Relaxed structures: NbW4AlN6

One point defect at a time was put into NbW4AlN6: N vacancy (site 2 of 6); Al-on-W antisite (site 3 of 4). The perfect cell has 48 atoms. Its lattice was held, and the atoms relaxed.

NbW4AlN6 (P3m1), relaxed in PBEsol:
{"group": "P3m1", "cell": {"a": 2.965, "c": 18.272}, "sites": [["Al", "1a", 0, 0, 0.3759], ["N", "1a", 0, 0, 0.1618], ["N", "1a", 0, 0, 0.4789], ["N", "1a", 0, 0, 0.8217], ["N", "1b", "1/3", "2/3", 0.3393], ["N", "1b", "1/3", "2/3", 0.6513], ["N", "1b", "1/3", "2/3", 0.9942], ["Nb", "1b", "1/3", "2/3", 0.2261], ["W", "1a", 0, 0, 0.0573], ["W", "1a", 0, 0, 0.7137], ["W", "1b", "1/3", "2/3", 0.5439], ["W", "1b", "1/3", "2/3", 0.8859]]}

A neutral N vacancy (site 2 of 6) in NbW4AlN6 (P3m1), 48-atom cell, relaxed in PBEsol:
{"group": "P3m1", "cell": {"a": 5.93, "c": 18.272}, "sites": [["Al", "1a", 0, 0, 0.6228], ["Al", "3d", 0.0024, 0.5012, 0.623], ["N", "1a", 0, 0, 0.5195], ["N", "1a", 0, 0, 0.8348], ["N", "1b", "1/3", "2/3", 0.0155], ["N", "1b", "1/3", "2/3", 0.3463], ["N", "1b", "1/3", "2/3", 0.6615], ["N", "3d", 0.0021, 0.5011, 0.5181], ["N", "3d", 0.299, 0.1495, 0.3436], ["N", "3d", 0.3233, 0.1616, 0.0097], ["N", "3d", 0.3332, 0.1666, 0.6606], ["N", "3d", 0.5018, 0.0035, 0.8425], ["N", "3d", 0.5132, 0.0264, 0.1766], ["Nb", "1b", "1/3", "2/3", 0.7812], ["Nb", "3d", 0.3439, 0.172, 0.7739], ["W", "1a", 0, 0, 0.2707], ["W", "1a", 0, 0, 0.9408], ["W", "1b", "1/3", "2/3", 0.126], ["W", "1b", "1/3", "2/3", 0.4538], ["W", "3d", 0.0049, 0.5024, 0.9481], ["W", "3d", 0.3164, 0.1582, 0.1177], ["W", "3d", 0.3294, 0.1647, 0.4519], ["W", "3d", 0.5012, 0.0024, 0.2839]]}

A neutral Al-on-W antisite (site 3 of 4) in NbW4AlN6 (P3m1), 48-atom cell, relaxed in PBEsol:
{"group": "P3m1", "cell": {"a": 5.93, "c": 18.272}, "sites": [["Al", "1a", 0, 0, 0.4703], ["Al", "1c", "2/3", "1/3", 0.6162], ["Al", "3d", 0.1655, 0.3311, 0.6234], ["N", "1a", 0, 0, 0.0062], ["N", "1a", 0, 0, 0.3638], ["N", "1a", 0, 0, 0.6598], ["N", "1c", "2/3", "1/3", 0.1724], ["N", "1c", "2/3", "1/3", 0.5111], ["N", "1c", "2/3", "1/3", 0.8337], ["N", "3d", 0.1605, 0.3209, 0.1815], ["N", "3d", 0.1615, 0.3229, 0.5176], ["N", "3d", 0.168, 0.3361, 0.8381], ["N", "3d", 0.5021, 0.0043, 0.6564], ["N", "3d", 0.5031, 0.0062, 0.0072], ["N", "3d", 0.5107, 0.0213, 0.3504], ["Nb", "1a", 0, 0, 0.7761], ["Nb", "3d", 0.007, 0.5035, 0.772], ["W", "1a", 0, 0, 0.115], ["W", "1c", "2/3", "1/3", 0.2803], ["W", "1c", "2/3", "1/3", 0.9401], ["W", "3d", 0.0126, 0.5063, 0.1162], ["W", "3d", 0.0294, 0.5147, 0.4551], ["W", "3d", 0.1625, 0.325, 0.2906], ["W", "3d", 0.1674, 0.3348, 0.9432]]}

A neutral Al-on-W antisite (site 3 of 4) in NbW4AlN6 (P3m1), 48-atom cell, relaxed in r2SCAN:
{"group": "P3m1", "cell": {"a": 5.953, "c": 18.329}, "sites": [["Al", "1a", 0, 0, 0.4732], ["Al", "1c", "2/3", "1/3", 0.6144], ["Al", "3d", 0.1662, 0.3324, 0.6233], ["N", "1a", 0, 0, 0.0036], ["N", "1a", 0, 0, 0.3678], ["N", "1a", 0, 0, 0.6569], ["N", "1c", "2/3", "1/3", 0.1708], ["N", "1c", "2/3", "1/3", 0.5098], ["N", "1c", "2/3", "1/3", 0.832], ["N", "3d", 0.1552, 0.3103, 0.183], ["N", "3d", 0.1611, 0.3221, 0.5176], ["N", "3d", 0.1632, 0.3263, 0.8396], ["N", "3d", 0.5028, 0.0057, 0.655], ["N", "3d", 0.5048, 0.0097, 0.008], ["N", "3d", 0.5117, 0.0233, 0.3505], ["Nb", "1a", 0, 0, 0.7717], ["Nb", "3d", 0.0157, 0.5079, 0.7721], ["W", "1a", 0, 0, 0.113], ["W", "1c", "2/3", "1/3", 0.2794], ["W", "1c", "2/3", "1/3", 0.939], ["W", "3d", 0.022, 0.511, 0.1171], ["W", "3d", 0.0358, 0.5179, 0.4547], ["W", "3d", 0.16, 0.32, 0.2916], ["W", "3d", 0.1698, 0.3395, 0.9438]]}
